Relaxed structures: MoNiAs

In MoNiAs, one As atom in 9 (3-fold site) was replaced by P, Ge or Pb. All runs used one cell of 27 atoms, in which the atoms and the lattice relaxed.

MoNiAs (P-62m), relaxed in PBEsol:
{"group": "P-62m", "cell": {"a": 5.96, "c": 3.851}, "sites": [["As", "1a", 0, 0, 0], ["As", "2d", "1/3", "2/3", 0.5], ["Mo", "3f", 0, 0.5799, 0], ["Ni", "3g", 0, 0.2466, 0.5]]}

MoNiAs (started in P-62m), relaxed in HSE06:
{"group": "P31m", "cell": {"a": 5.947, "c": 3.862}, "sites": [["As", "1a", 0, 0, 0.0001], ["As", "2b", "1/3", "2/3", 0.4996], ["Mo", "3c", 0, 0.4204, 0.0001], ["Ni", "3c", 0, 0.7528, 0.5002]]}

P substituting for As (3-fold site) in MoNiAs (P-62m), 1 in 9, relaxed in r2SCAN:
{"group": "R3", "cell": {"a": 10.326, "c": 11.6}, "sites": [["As", "3a", 0, 0, 0.1675], ["As", "3a", 0, 0, 0.4991], ["As", "9b", 0.0001, 0.3344, 0.3334], ["As", "9b", 0.0014, 0.6669, 0.8332], ["Mo", "9b", 0.1896, 0.1367, 0.6689], ["Mo", "9b", 0.1897, 0.1374, 0.9977], ["Mo", "9b", 0.1929, 0.7209, 0], ["Ni", "9b", 0.0779, 0.2419, 0.8332], ["Ni", "9b", 0.0808, 0.251, 0.1666], ["Ni", "9b", 0.0817, 0.4984, 0.167], ["P", "3a", 0, 0, 0.8335]]}

P substituting for As (3-fold site) in MoNiAs (P-62m), 1 in 9, relaxed in PBEsol:
{"group": "R3", "cell": {"a": 10.291, "c": 11.513}, "sites": [["As", "3a", 0, 0, 0.166], ["As", "3a", 0, 0, 0.8339], ["As", "9b", 0.0003, 0.3343, 0], ["As", "9b", 0.0015, 0.6669, 0.4999], ["Mo", "9b", 0.1896, 0.1372, 0.3355], ["Mo", "9b", 0.1899, 0.1378, 0.6644], ["Mo", "9b", 0.193, 0.7205, 0.6667], ["Ni", "9b", 0.0778, 0.2424, 0.4999], ["Ni", "9b", 0.0805, 0.251, 0.8332], ["Ni", "9b", 0.0816, 0.4982, 0.8336], ["P", "3a", 0, 0, 0.5001]]}

P substituting for As (3-fold site) in MoNiAs (P-62m), 1 in 9, relaxed in HSE06:
{"group": "R3", "cell": {"a": 10.267, "c": 11.549}, "sites": [["As", "3a", 0, 0, 0.1652], ["As", "3a", 0, 0, 0.8343], ["As", "9b", 0.0011, 0.3335, 0.3334], ["As", "9b", 0.0013, 0.667, 0.4998], ["Mo", "9b", 0.1894, 0.1369, 0.3352], ["Mo", "9b", 0.1894, 0.1378, 0.6648], ["Mo", "9b", 0.1923, 0.7202, 0.6667], ["Ni", "9b", 0.0781, 0.242, 0.4999], ["Ni", "9b", 0.0809, 0.2509, 0.8335], ["Ni", "9b", 0.0818, 0.4985, 0.8335], ["P", "3a", 0, 0, 0.5001]]}

Ge substituting for As (3-fold site) in MoNiAs (P-62m), 1 in 9, relaxed in r2SCAN:
{"group": "R3", "cell": {"a": 10.343, "c": 11.678}, "sites": [["As", "3a", 0, 0, 0.1666], ["As", "3a", 0, 0, 0.8337], ["As", "9b", 0, 0.3336, 0], ["As", "9b", 0, 0.6676, 0.5], ["Ge", "3a", 0, 0, 0.4998], ["Mo", "9b", 0.1931, 0.72, 0.9996], ["Mo", "9b", 0.1933, 0.14, 0.6668], ["Mo", "9b", 0.1933, 0.7202, 0.6669], ["Ni", "9b", 0.0804, 0.4968, 0.1667], ["Ni", "9b", 0.082, 0.2509, 0.1667], ["Ni", "9b", 0.0824, 0.4988, 0.4999]]}

Ge substituting for As (3-fold site) in MoNiAs (P-62m), 1 in 9, relaxed in PBEsol:
{"group": "R3", "cell": {"a": 10.313, "c": 11.577}, "sites": [["As", "3a", 0, 0, 0.1668], ["As", "3a", 0, 0, 0.5], ["As", "9b", 0, 0.3336, 0.3333], ["As", "9b", 0.0009, 0.6668, 0.5], ["Ge", "3a", 0, 0, 0.8331], ["Mo", "9b", 0.1927, 0.7197, 0.3329], ["Mo", "9b", 0.1929, 0.7197, 0.667], ["Mo", "9b", 0.1932, 0.7198, 0.0001], ["Ni", "9b", 0.0804, 0.4966, 0.5001], ["Ni", "9b", 0.0817, 0.2509, 0.5], ["Ni", "9b", 0.0822, 0.4985, 0.8333]]}

Ge substituting for As (3-fold site) in MoNiAs (P-62m), 1 in 9, relaxed in HSE06:
{"group": "R3", "cell": {"a": 10.269, "c": 11.666}, "sites": [["As", "3a", 0, 0, 0.1663], ["As", "3a", 0, 0, 0.8339], ["As", "9b", 0.0004, 0.3334, 0.3334], ["As", "9b", 0.0012, 0.6667, 0.1666], ["Ge", "3a", 0, 0, 0.4997], ["Mo", "9b", 0.1927, 0.7193, 0.9994], ["Mo", "9b", 0.1929, 0.7194, 0.6668], ["Mo", "9b", 0.1929, 0.1403, 0.6671], ["Ni", "9b", 0.08, 0.4967, 0.1668], ["Ni", "9b", 0.0821, 0.2508, 0.1666], ["Ni", "9b", 0.0824, 0.4993, 0.5]]}

Pb substituting for As (3-fold site) in MoNiAs (P-62m), 1 in 9, relaxed in r2SCAN:
{"group": "R3", "cell": {"a": 10.435, "c": 11.806}, "sites": [["As", "3a", 0, 0, 0.169], ["As", "3a", 0, 0, 0.8321], ["As", "9b", 0.0019, 0.3349, 0.6672], ["As", "9b", 0.0048, 0.6692, 0.1661], ["Mo", "9b", 0.1844, 0.7224, 0.994], ["Mo", "9b", 0.1881, 0.7228, 0.3382], ["Mo", "9b", 0.1905, 0.1382, 0.0004], ["Ni", "9b", 0.0635, 0.4873, 0.1689], ["Ni", "9b", 0.0793, 0.2492, 0.166], ["Ni", "9b", 0.0827, 0.5032, 0.4995], ["Pb", "3a", 0, 0, 0.498]]}

Pb substituting for As (3-fold site) in MoNiAs (P-62m), 1 in 9, relaxed in PBEsol:
{"group": "R3", "cell": {"a": 10.403, "c": 11.699}, "sites": [["As", "3a", 0, 0, 0.1658], ["As", "3a", 0, 0, 0.5019], ["As", "9b", 0.0017, 0.3346, 0.0005], ["As", "9b", 0.0052, 0.6695, 0.4994], ["Mo", "9b", 0.1852, 0.7221, 0.3271], ["Mo", "9b", 0.1881, 0.7221, 0.6719], ["Mo", "9b", 0.1908, 0.1388, 0.3337], ["Ni", "9b", 0.0638, 0.4874, 0.5021], ["Ni", "9b", 0.0793, 0.2496, 0.4993], ["Ni", "9b", 0.0823, 0.5027, 0.833], ["Pb", "3a", 0, 0, 0.8315]]}

Pb substituting for As (3-fold site) in MoNiAs (P-62m), 1 in 9, relaxed in HSE06:
{"group": "R3", "cell": {"a": 10.353, "c": 11.805}, "sites": [["As", "3a", 0, 0, 0.1653], ["As", "3a", 0, 0, 0.5027], ["As", "9b", 0.0019, 0.3352, 0.0005], ["As", "9b", 0.0043, 0.669, 0.4993], ["Mo", "9b", 0.1834, 0.7209, 0.3275], ["Mo", "9b", 0.1873, 0.7223, 0.6712], ["Mo", "9b", 0.1899, 0.1383, 0.3339], ["Ni", "9b", 0.0637, 0.4878, 0.5022], ["Ni", "9b", 0.0796, 0.2495, 0.4995], ["Ni", "9b", 0.0831, 0.5035, 0.8327], ["Pb", "3a", 0, 0, 0.8314]]}
